Relaxed structures: Rb2AcLaS4

In Rb2AcLaS4, one S atom in 16 (next to 2 Ac, 1 La and 3 Rb) was replaced by As, Sb or I. All runs used one cell of 32 atoms, in which the atoms and the lattice relaxed.

Rb2AcLaS4 (P2/m), relaxed in r2SCAN+D4:
{"group": "P2/m", "cell": {"a": 7.579, "b": 4.374, "c": 8.046, "beta": 108.29}, "sites": [["Ac", "1g", 0.5, 0, 0.5], ["La", "1f", 0, 0.5, 0.5], ["Rb", "1a", 0, 0, 0], ["Rb", "1e", 0.5, 0.5, 0], ["S", "2m", 0.2273, 0, 0.7013], ["S", "2n", 0.2583, 0.5, 0.2952]]}

As substituting for S (next to 2 Ac, 1 La and 3 Rb) in Rb2AcLaS4 (P2/m), 1 in 16, spin-polarized, relaxed in r2SCAN:
32
Lattice="5.1096 0 7.7361 -7.6423 8.7569 -0.0091 -7.6423 -8.7569 -0.0091" pbc="T T T"
Rb -11.477 -2.16 0
Rb -3.835 -2.218 0.009
Rb -7.64 -0.004 0.002
Rb -3.789 2.189 0.01
Rb -7.64 4.382 0.002
As -6.451 -6.568 2.138
S -2.474 -4.366 2.342
S -6.405 -2.224 2.293
S -10.116 -0.013 2.333
S -2.508 -0.007 2.336
S -6.418 2.189 2.277
S -2.508 4.385 2.336
S -6.405 6.602 2.293
Ac -5.102 -0.002 3.845
Ac -5.102 4.381 3.845
Ac -5.05 -4.371 3.902
La -8.895 -2.205 3.852
La -1.253 -2.173 3.862
Ac -12.692 -0.008 3.893
La -8.902 2.189 3.865
La -1.322 2.189 3.922
S -3.737 -6.568 5.447
S -7.673 -4.378 5.412
S -3.764 -2.174 5.432
S -7.677 -0.013 5.386
S -0.031 -0.001 5.421
S -3.805 2.189 5.443
S -7.677 4.391 5.386
S -3.764 6.552 5.432
Rb -2.579 -4.314 7.67
Rb -6.282 2.189 7.686
Rb -2.579 8.693 7.67

As substituting for S (next to 2 Ac, 1 La and 3 Rb) in Rb2AcLaS4 (P2/m), 1 in 16, spin-polarized, relaxed in PBEsol:
32
Lattice="5.0494 0 7.6218 -7.5535 8.6541 -0.0082 -7.5535 -8.6541 -0.0082" pbc="T T T"
Rb -3.79 -2.192 0.008
Rb -11.343 -2.135 0
Rb -7.552 -0.004 0.002
Rb -3.742 2.164 0.009
Rb -7.552 4.331 0.002
As -6.376 -6.491 2.126
S -6.346 2.164 2.24
S -2.445 -4.314 2.307
S -6.332 -2.196 2.257
S -9.998 -0.013 2.299
S -2.475 -0.002 2.304
S -2.475 4.329 2.304
S -6.332 6.523 2.257
Ac -4.994 -4.32 3.842
La -8.792 -2.179 3.794
La -1.238 -2.148 3.802
Ac -12.547 -0.007 3.834
Ac -5.044 -0.001 3.786
La -8.801 2.164 3.806
Ac -5.044 4.328 3.786
La -1.307 2.164 3.872
S -7.586 -4.324 5.332
S -7.59 -0.013 5.303
S -0.033 -0.003 5.34
S -7.59 4.34 5.303
S -3.689 -6.491 5.368
S -3.717 -2.149 5.352
S -3.766 2.164 5.368
S -3.717 6.476 5.352
Rb -2.545 -4.27 7.56
Rb -6.221 2.164 7.577
Rb -2.545 8.597 7.56

As substituting for S (next to 2 Ac, 1 La and 3 Rb) in Rb2AcLaS4 (P2/m), 1 in 16, spin-polarized, relaxed in r2SCAN+D4:
32
Lattice="5.0941 0 7.6995 -7.6193 8.7306 -0.009 -7.6193 -8.7306 -0.009" pbc="T T T"
Rb -11.441 -2.154 0
Rb -3.822 -2.211 0.009
Rb -7.617 -0.004 0.001
Rb -3.778 2.183 0.009
Rb -7.617 4.369 0.001
As -6.43 -6.548 2.121
S -2.466 -4.353 2.323
S -6.387 -2.217 2.274
S -10.085 -0.012 2.314
S -2.5 -0.006 2.317
S -6.399 2.183 2.258
S -2.5 4.372 2.317
S -6.387 6.582 2.274
La -8.869 -2.198 3.835
La -1.25 -2.167 3.844
Ac -5.087 -0.002 3.826
La -8.875 2.183 3.847
Ac -5.087 4.367 3.826
Ac -5.036 -4.358 3.883
Ac -12.655 -0.007 3.874
La -1.317 2.183 3.904
S -3.725 -6.548 5.43
S -7.65 -4.364 5.394
S -3.753 -2.166 5.414
S -7.654 -0.012 5.369
S -0.031 -0.001 5.403
S -3.793 2.183 5.424
S -7.654 4.378 5.369
S -3.753 6.531 5.414
Rb -2.572 -4.299 7.634
Rb -2.572 8.664 7.634
Rb -6.26 2.183 7.65

Sb substituting for S (next to 2 Ac, 1 La and 3 Rb) in Rb2AcLaS4 (P2/m), 1 in 16, spin-polarized, relaxed in r2SCAN:
32
Lattice="5.1309 0 7.7896 -7.6687 8.7796 -0.0127 -7.6687 -8.7796 -0.0127" pbc="T T T"
Rb -3.866 -2.258 0.025
Rb -11.535 -2.132 0.012
Rb -7.659 0.005 0.012
Rb -3.771 2.195 0.026
Rb -7.659 4.385 0.012
Sb -6.481 -6.585 1.976
S -6.423 -2.237 2.32
S -6.453 2.195 2.292
S -6.423 6.627 2.32
S -2.468 -4.366 2.389
S -10.137 -0.024 2.376
S -2.525 -0.009 2.37
S -2.525 4.399 2.37
La -8.916 -2.226 3.876
La -1.247 -2.163 3.889
Ac -5.131 0.003 3.855
La -8.934 2.195 3.91
Ac -5.131 4.387 3.855
Ac -5.039 -4.347 3.969
La -1.36 2.195 3.987
Ac -5.039 8.737 3.969
S -7.702 -0.024 5.407
S -7.702 4.413 5.407
S -3.755 -6.585 5.479
S -7.689 -4.396 5.451
S -3.774 -2.128 5.463
S -0.02 0.006 5.464
S -3.829 2.195 5.464
S -3.774 6.518 5.463
Rb -2.638 -4.219 7.666
Rb -6.195 2.195 7.695
Rb -2.638 8.609 7.666

Sb substituting for S (next to 2 Ac, 1 La and 3 Rb) in Rb2AcLaS4 (P2/m), 1 in 16, spin-polarized, relaxed in PBEsol:
32
Lattice="5.0708 0 7.6744 -7.5788 8.6734 -0.0127 -7.5788 -8.6734 -0.0127" pbc="T T T"
Rb -3.82 -2.232 0.024
Rb -11.399 -2.104 0.011
Rb -7.571 0.004 0.011
Rb -3.722 2.168 0.026
Rb -7.571 4.332 0.011
Sb -6.412 -6.505 1.959
S -6.347 -2.214 2.282
S -10.018 -0.023 2.341
S -2.488 -0.002 2.336
S -6.382 2.168 2.253
S -2.488 4.339 2.336
S -6.347 6.551 2.282
S -2.44 -4.314 2.354
La -8.811 -2.201 3.817
La -1.232 -2.136 3.83
Ac -5.071 0.005 3.793
La -8.831 2.168 3.849
Ac -5.071 4.332 3.793
Ac -4.981 -4.295 3.911
La -1.346 2.168 3.941
Ac -4.981 8.632 3.911
S -7.612 -0.025 5.322
S -7.612 4.361 5.322
S -3.706 -6.505 5.4
S -7.599 -4.342 5.371
S -3.723 -2.099 5.382
S -0.02 0.005 5.383
S -3.793 2.168 5.388
S -3.723 6.436 5.382
Rb -2.602 -4.172 7.553
Rb -6.137 2.168 7.585
Rb -2.602 8.509 7.553

Sb substituting for S (next to 2 Ac, 1 La and 3 Rb) in Rb2AcLaS4 (P2/m), 1 in 16, spin-polarized, relaxed in r2SCAN+D4:
32
Lattice="5.1155 0 7.7514 -7.6457 8.7526 -0.0127 -7.6457 -8.7526 -0.0127" pbc="T T T"
Rb -3.853 -2.251 0.024
Rb -11.499 -2.126 0.011
Rb -7.637 0.004 0.01
Rb -3.762 2.188 0.024
Rb -7.637 4.372 0.01
Sb -6.46 -6.564 1.959
S -6.404 -2.231 2.3
S -2.516 -0.009 2.349
S -6.436 2.188 2.272
S -2.516 4.386 2.349
S -6.404 6.607 2.3
S -2.46 -4.353 2.37
S -10.106 -0.023 2.357
Ac -5.116 0.004 3.833
Ac -5.116 4.373 3.833
La -8.889 -2.219 3.858
La -1.243 -2.157 3.87
La -8.907 2.188 3.894
Ac -5.025 -4.335 3.95
La -1.355 2.188 3.967
Ac -5.025 8.711 3.95
S -7.666 -4.382 5.434
S -3.763 -2.119 5.443
S -7.678 -0.023 5.39
S -0.02 0.006 5.446
S -3.815 2.188 5.442
S -7.678 4.4 5.39
S -3.763 6.495 5.443
S -3.743 -6.564 5.463
Rb -2.633 -4.202 7.631
Rb -2.633 8.578 7.631
Rb -6.17 2.188 7.661

I substituting for S (next to 2 Ac, 1 La and 3 Rb) in Rb2AcLaS4 (P2/m), 1 in 16, relaxed in r2SCAN:
32
Lattice="5.0948 0 7.7383 -7.6278 8.7948 -0.0042 -7.6278 -8.7948 -0.0042" pbc="T T T"
Rb -11.465 -2.161 0.023
Rb -3.838 -2.236 0.028
Rb -7.613 0.01 0.026
Rb -3.801 2.199 0.012
Rb -7.613 4.388 0.026
I -6.387 -6.596 1.952
S -6.382 -2.232 2.297
S -10.126 -0.018 2.348
S -2.486 0.024 2.331
S -6.432 2.199 2.273
S -2.486 4.373 2.331
S -6.382 6.629 2.297
S -2.498 -4.38 2.352
Ac -5.114 0.016 3.832
Ac -5.114 4.381 3.832
La -8.867 -2.233 3.856
La -1.239 -2.165 3.86
La -8.904 2.199 3.888
Ac -4.993 -4.269 3.996
La -1.415 2.199 3.987
Ac -4.993 8.667 3.996
S -7.649 -4.425 5.409
S -7.678 -0.012 5.415
S -0.022 0.027 5.413
S -7.678 4.41 5.415
S -3.788 -6.596 5.451
S -3.754 -2.1 5.47
S -3.794 2.199 5.469
S -3.754 6.497 5.47
Rb -2.621 -4.201 7.629
Rb -6.157 2.199 7.63
Rb -2.621 8.598 7.629

I substituting for S (next to 2 Ac, 1 La and 3 Rb) in Rb2AcLaS4 (P2/m), 1 in 16, relaxed in PBEsol:
32
Lattice="5.0337 0 7.6257 -7.5345 8.6857 -0.0052 -7.5345 -8.6857 -0.0052" pbc="T T T"
Rb -3.79 -2.211 0.024
Rb -11.325 -2.132 0.019
Rb -7.523 0.01 0.025
Rb -3.755 2.171 0.012
Rb -7.523 4.332 0.025
I -6.314 -6.514 1.935
S -6.358 2.171 2.234
S -2.466 -4.327 2.316
S -6.305 -2.208 2.258
S -10 -0.016 2.311
S -2.449 0.027 2.297
S -2.449 4.316 2.297
S -6.305 6.551 2.258
La -8.759 -2.205 3.797
La -1.224 -2.138 3.802
Ac -5.05 0.016 3.772
La -8.795 2.171 3.828
Ac -5.05 4.326 3.772
Ac -4.932 -4.219 3.938
La -1.392 2.171 3.93
Ac -4.932 8.562 3.938
S -7.558 -4.37 5.33
S -7.586 -0.014 5.332
S -0.024 0.027 5.335
S -7.586 4.356 5.332
S -3.738 -6.514 5.374
S -3.7 -2.069 5.391
S -3.752 2.171 5.391
S -3.7 6.412 5.391
Rb -2.584 -4.153 7.518
Rb -6.091 2.171 7.519
Rb -2.584 8.496 7.518

I substituting for S (next to 2 Ac, 1 La and 3 Rb) in Rb2AcLaS4 (P2/m), 1 in 16, relaxed in r2SCAN+D4:
32
Lattice="5.0788 0 7.7004 -7.6043 8.7682 -0.0038 -7.6043 -8.7682 -0.0038" pbc="T T T"
Rb -11.431 -2.156 0.021
Rb -3.826 -2.228 0.025
Rb -7.592 0.01 0.027
Rb -3.792 2.192 0.013
Rb -7.592 4.375 0.027
I -6.367 -6.576 1.935
S -2.49 -4.368 2.333
S -6.364 -2.226 2.278
S -10.095 -0.016 2.329
S -2.477 0.024 2.311
S -6.414 2.192 2.254
S -2.477 4.36 2.311
S -6.364 6.61 2.278
La -8.841 -2.225 3.837
La -1.236 -2.159 3.841
Ac -5.098 0.017 3.811
Ac -5.098 4.367 3.811
La -8.876 2.192 3.872
Ac -4.979 -4.258 3.977
La -1.406 2.192 3.966
Ac -4.979 8.642 3.977
S -3.776 -6.576 5.435
S -7.626 -4.411 5.392
S -3.743 -2.091 5.449
S -7.654 -0.012 5.398
S -0.022 0.027 5.396
S -3.78 2.192 5.447
S -7.654 4.396 5.398
S -3.743 6.475 5.449
Rb -2.615 -4.186 7.594
Rb -6.134 2.192 7.598
Rb -2.615 8.57 7.594
